Relaxed structures: YRu2Ge2

Films of YRu2Ge2 with (100) faces were cut to different thicknesses. Each has the bulk's composition, and bare surfaces. The in-plane lattice was held at the bulk's, and all atoms relaxed.

YRu2Ge2 (I4/mmm), relaxed in r2SCAN:
{"group": "I4/mmm", "cell": {"a": 4.242, "c": 9.803}, "sites": [["Ge", "4e", 0, 0, 0.3687], ["Ru", "4d", 0, 0.5, 0.25], ["Y", "2a", 0, 0, 0]]}

The (100) surface of YRu2Ge2 (I4/mmm), 4.2 Å film, relaxed in r2SCAN:
10
Lattice="9.8023 0 0 0 4.2423 0 0 0 15.1027" pbc="T T F"
Ge 1.322 2.121 6.066
Ge 8.48 2.121 6.066
Ru 2.425 0 6.819
Ru 7.378 0 6.819
Y 4.901 2.121 7.111
Y 0 0 7.992
Ru 2.476 2.121 8.284
Ru 7.326 2.121 8.284
Ge 3.579 0 9.037
Ge 6.223 0 9.037

The (100) surface of YRu2Ge2 (I4/mmm), 4.2 Å film, relaxed in PBEsol:
10
Lattice="9.7944 0 0 0 4.205 0 0 0 15.1027" pbc="T T F"
Ge 1.308 2.103 6.057
Ge 8.487 2.103 6.057
Ru 2.433 0 6.83
Ru 7.361 0 6.83
Y 4.897 2.103 7.108
Y 0 0 7.995
Ru 2.464 2.103 8.272
Ru 7.33 2.103 8.272
Ge 3.59 0 9.046
Ge 6.205 0 9.046

The (100) surface of YRu2Ge2 (I4/mmm), 6.3 Å film, relaxed in r2SCAN:
15
Lattice="9.8023 0 0 0 4.2423 0 0 0 17.2054" pbc="T T F"
Ge 1.318 2.121 6.41
Ge 8.484 2.121 6.41
Ru 2.465 0 6.55
Ru 7.337 0 6.55
Y 4.901 2.121 6.676
Y 0 0 8.603
Ge 3.638 0 8.603
Ge 6.164 0 8.603
Ru 2.434 2.121 8.603
Ru 7.369 2.121 8.603
Y 4.901 2.121 10.529
Ru 2.465 0 10.655
Ru 7.337 0 10.655
Ge 1.318 2.121 10.795
Ge 8.484 2.121 10.795

The (100) surface of YRu2Ge2 (I4/mmm), 6.3 Å film, relaxed in PBEsol:
15
Lattice="9.7944 0 0 0 4.205 0 0 0 17.2054" pbc="T T F"
Ge 1.306 2.103 6.414
Ge 8.489 2.103 6.414
Ru 2.475 0 6.56
Ru 7.319 0 6.56
Y 4.897 2.103 6.693
Y 0 0 8.603
Ge 3.648 0 8.603
Ge 6.146 0 8.603
Ru 2.422 2.103 8.603
Ru 7.373 2.103 8.603
Y 4.897 2.103 10.512
Ru 2.475 0 10.645
Ru 7.319 0 10.645
Ge 1.306 2.103 10.791
Ge 8.489 2.103 10.791

The (100) surface of YRu2Ge2 (I4/mmm), 8.4 Å film, relaxed in r2SCAN:
20
Lattice="9.8023 0 0 0 4.2423 0 0 0 19.3081" pbc="T T F"
Ge 1.377 2.121 6.384
Ge 8.426 2.121 6.384
Ru 2.534 0 6.548
Ru 7.269 0 6.548
Y 4.901 2.121 6.67
Y 0 0 8.448
Ru 2.471 2.121 8.574
Ru 7.332 2.121 8.574
Ge 3.644 0 8.672
Ge 6.158 0 8.672
Ge 1.257 2.121 10.636
Ge 8.545 2.121 10.636
Ru 2.431 0 10.734
Ru 7.372 0 10.734
Y 4.901 2.121 10.86
Y 0 0 12.638
Ru 2.368 2.121 12.76
Ru 7.435 2.121 12.76
Ge 3.525 0 12.924
Ge 6.278 0 12.924

The (100) surface of YRu2Ge2 (I4/mmm), 8.4 Å film, relaxed in PBEsol:
20
Lattice="9.7944 0 0 0 4.205 0 0 0 19.3081" pbc="T T F"
Ge 1.356 2.103 6.398
Ge 8.439 2.103 6.398
Ru 2.544 0 6.571
Ru 7.251 0 6.571
Y 4.897 2.103 6.698
Y 0 0 8.462
Ru 2.468 2.103 8.579
Ru 7.326 2.103 8.579
Ge 3.655 0 8.686
Ge 6.14 0 8.686
Ge 1.242 2.103 10.622
Ge 8.552 2.103 10.622
Ru 2.429 0 10.729
Ru 7.366 0 10.729
Y 4.897 2.103 10.847
Y 0 0 12.61
Ru 2.353 2.103 12.737
Ru 7.441 2.103 12.737
Ge 3.542 0 12.91
Ge 6.253 0 12.91
